Relaxed structures: Y3Se2

Films of Y3Se2 were cut with (10-10), (11-20) or (10-11) faces. Each has the bulk's composition, and bare surfaces. The in-plane lattice was held at the bulk's, and all atoms relaxed.

Y3Se2 (R-3c), relaxed in PBEsol:
{"group": "R-3c", "cell": {"a": 6.839, "c": 19.493}, "sites": [["Se", "12c", 0, 0, 0.163], ["Y", "18e", 0, 0.3305, 0.25]]}

The (10-10) surface of Y3Se2 (R-3c), 7.9 Å film, relaxed in PBEsol:
40
Lattice="6.8391 0 0 0 19.4932 0 0 0 18.9567" pbc="T T F"
Se 3.93 3.666 6.173
Se 2.909 13.412 6.173
Se 3.01 9.707 6.341
Se 3.83 19.454 6.341
Y 1.567 4.805 6.705
Y 5.272 14.551 6.705
Y 5.204 8.199 6.832
Y 1.635 17.945 6.832
Y 5.848 1.875 6.894
Y 0.991 11.622 6.894
Y 2.535 1.781 8.255
Se 0.094 6.481 8.264
Y 4.304 11.528 8.255
Se 6.745 16.228 8.264
Se 0.226 0.128 8.503
Se 6.613 9.874 8.503
Y 4.583 4.97 8.625
Y 2.256 14.716 8.625
Y 2.244 8.316 8.699
Y 4.595 18.062 8.699
Y 1.175 4.68 10.258
Y 5.676 8.026 10.332
Y 5.664 14.426 10.258
Y 1.163 17.772 10.332
Se 3.646 3.121 10.454
Se 3.193 12.868 10.454
Y 5.955 1.468 10.702
Se 3.325 6.514 10.693
Y 0.884 11.214 10.702
Se 3.514 16.261 10.693
Y 2.428 1.373 12.063
Y 5.054 4.797 12.125
Y 4.411 11.12 12.063
Y 1.785 14.543 12.125
Y 1.853 8.191 12.251
Y 4.986 17.938 12.251
Se 0.41 3.288 12.616
Se 6.429 13.035 12.616
Se 6.328 9.33 12.783
Se 0.511 19.077 12.783

The (11-20) surface of Y3Se2 (R-3c), 13.7 Å film, relaxed in PBEsol:
40
Lattice="10.2267 0.0003 0 -1.0796 7.5264 0 0 0 25.5775" pbc="T T F"
Y 9.167 1.275 6.94
Y 5.094 6.252 6.94
Y 2.017 3.763 6.975
Se 6.47 1.479 7.279
Se 7.791 6.048 7.279
Se 1.566 1.216 7.552
Se 2.468 6.31 7.552
Y 4.146 1.259 8.829
Y -0.112 6.267 8.829
Y 7.13 3.763 8.892
Y 7.67 0 9.761
Y 0.456 2.521 9.918
Y 3.578 5.006 9.918
Se 3.06 2.449 11.077
Se 8.188 2.399 11.119
Se 0.974 5.077 11.077
Se 6.072 5.128 11.119
Y 2.557 0 12.235
Y 5.591 2.543 12.178
Y 8.67 4.984 12.178
Y 2.017 3.763 13.343
Y 9.21 1.221 13.4
Y 5.051 6.306 13.4
Se 1.514 1.314 14.5
Se 6.612 1.365 14.459
Se 2.52 6.213 14.5
Se 7.649 6.162 14.459
Y 4.118 1.242 15.659
Y -0.084 6.284 15.659
Y 7.13 3.763 15.816
Y 7.67 0 16.686
Y 0.428 2.504 16.748
Y 3.606 5.023 16.748
Se 3.008 2.547 18.025
Se 1.026 4.98 18.025
Se 8.331 2.285 18.298
Se 5.93 5.242 18.298
Y 2.557 0 18.602
Y 5.634 2.489 18.637
Y 8.627 5.038 18.637

The (11-20) surface of Y3Se2 (R-3c), 13.7 Å film, relaxed in r2SCAN:
40
Lattice="10.3584 -0.0186 0 -1.1073 7.6307 0 0 0 25.5775" pbc="T T F"
Y 9.289 1.284 6.866
Y 2.036 3.811 6.876
Y 5.141 6.318 6.866
Se 6.563 1.482 7.177
Se 7.867 6.121 7.177
Se 1.578 1.244 7.482
Se 2.494 6.377 7.482
Y 4.213 1.277 8.767
Y -0.141 6.344 8.767
Y 7.215 3.801 8.86
Y 7.769 -0.014 9.73
Y 0.423 2.582 9.864
Y 3.649 5.039 9.864
Se 3.068 2.45 11.034
Se 1.004 5.172 11.034
Se 8.281 2.417 11.125
Se 6.149 5.186 11.125
Y 5.632 2.545 12.148
Y 8.799 5.058 12.148
Y 2.59 -0.005 12.256
Y 2.036 3.811 13.322
Y 9.352 1.242 13.429
Y 5.078 6.361 13.429
Se 1.557 1.356 14.543
Se 6.703 1.371 14.452
Se 7.727 6.232 14.452
Se 2.515 6.265 14.543
Y 4.203 1.224 15.714
Y -0.131 6.397 15.714
Y 7.215 3.801 15.848
Y 7.769 -0.014 16.717
Y 0.412 2.529 16.81
Y 3.66 5.093 16.81
Se 3.047 2.562 18.095
Se 1.024 5.06 18.095
Se 8.42 2.306 18.4
Se 6.01 5.297 18.4
Y 2.59 -0.005 18.702
Y 5.695 2.503 18.712
Y 8.735 5.1 18.712

The (10-11) surface of Y3Se2 (R-3c), 14.2 Å film, relaxed in PBEsol:
25
Lattice="6.8391 0 0 -3.4196 6.7911 0 0 0 26.2555" pbc="T T F"
Se -0.274 1.352 6.655
Y 2.086 2.648 6.897
Se 3.528 4.786 7.707
Y 1.179 6.455 7.713
Y -1.081 3.286 8.516
Y 1.033 0.23 9.126
Se -0.144 5.539 9.927
Y 2.253 3.987 10.215
Se 0.124 2.247 10.814
Y 4.746 0.656 11.303
Y -1.009 4.375 12.315
Se 3.487 2.906 12.51
Y 1.241 1.315 13.128
Se 0.067 6.515 13.746
Y 2.411 5.046 13.94
Y 4.746 1.974 14.952
Se 0.124 0.383 15.441
Y -1.167 5.434 16.04
Se 3.275 3.882 16.329
Y 1.033 2.4 17.129
Y 2.338 6.135 17.739
Y 4.599 2.967 18.542
Se 0.108 4.636 18.548
Y -1.333 6.773 19.359
Se -0.274 1.278 19.6

The (10-11) surface of Y3Se2 (R-3c), 14.2 Å film, relaxed in r2SCAN:
25
Lattice="6.9168 0 0 -3.4584 6.8915 0 0 0 26.2555" pbc="T T F"
Se -0.337 1.41 6.566
Y 2.062 2.73 6.798
Se 3.578 4.843 7.638
Y 1.172 6.561 7.691
Y -1.067 3.364 8.45
Y 1.003 0.264 9.024
Se -0.235 5.665 9.936
Y 2.229 4.095 10.168
Se 0.148 2.287 10.789
Y 4.888 0.611 11.297
Se 3.581 2.925 12.415
Y -0.933 4.433 12.401
Y 1.292 1.335 13.128
Se 0.122 6.636 13.84
Y 2.525 5.128 13.854
Y 4.888 2.058 14.959
Se 0.148 0.382 15.466
Y -1.229 5.466 16.087
Se 3.224 3.895 16.319
Y 1.003 2.406 17.232
Y 2.391 6.197 17.806
Y 4.63 3 18.564
Se 0.12 4.718 18.617
Y -1.397 6.831 19.457
Se -0.337 1.259 19.689
